Crystal record: CrVHfN3 (I4mm)

This crystal was modelled from CrTiHfN3 (I4mm; itself made from TiN by substitution) by replacing Ti by V.

The geometry is from PBEsol (VASP, 520 eV cutoff) under symmetry constraints. Values from the machine-learned potential MACE-MPA-0 follow a separate relaxation.

Computing times, on virtual CPUs of a shared server
Method | k-points | One run
PBEsol (VASP) | 11×11×11 | 4.1 min on 2 CPUs
MACE-MPA-0 | n/a | under 1 s on 1 CPU
One run is the wall time to compute the 6-atom cell from scratch, at fixed geometry with those k-points, plus any analysis of its bands, orbitals and charges, which differs between methods.

A machine-learned potential finds that this structure, once disturbed, distorts and gains at least 10 meV per atom. Bulk CrVHfN3 was computed with parallel spins. At its relaxed geometry under PBEsol, one antiparallel start ends about 100 meV per magnetic atom higher, and no other order was tried.

Property | Method and value
Formation energy (eV/atom) | MACE-MPA-0 gives −1.120
Volume per atom (Å³) | MACE-MPA-0 gives 10.11
Bulk modulus (GPa) | MACE-MPA-0 gives 216

At 0 K, MACE-MPA-0 finds it unstable, with imaginary vibration in a supercell of 24 atoms (down to 92i cm⁻¹).

data_CrVHfN3
_symmetry_space_group_name_H-M 'I4mm'
_symmetry_Int_Tables_number 107
_cell_length_a 3.026
_cell_length_b 3.026
_cell_length_c 12.716
_cell_angle_alpha 90
_cell_angle_beta 90
_cell_angle_gamma 90
loop_
_atom_site_label
_atom_site_fract_x
_atom_site_fract_y
_atom_site_fract_z
N1 0 0 0.1676
N2 0 0 0.8359
N3 0 0 0.4972
V1 0 0 0.9872
Cr1 0 0 0.3432
Hf1 0 0 0.6688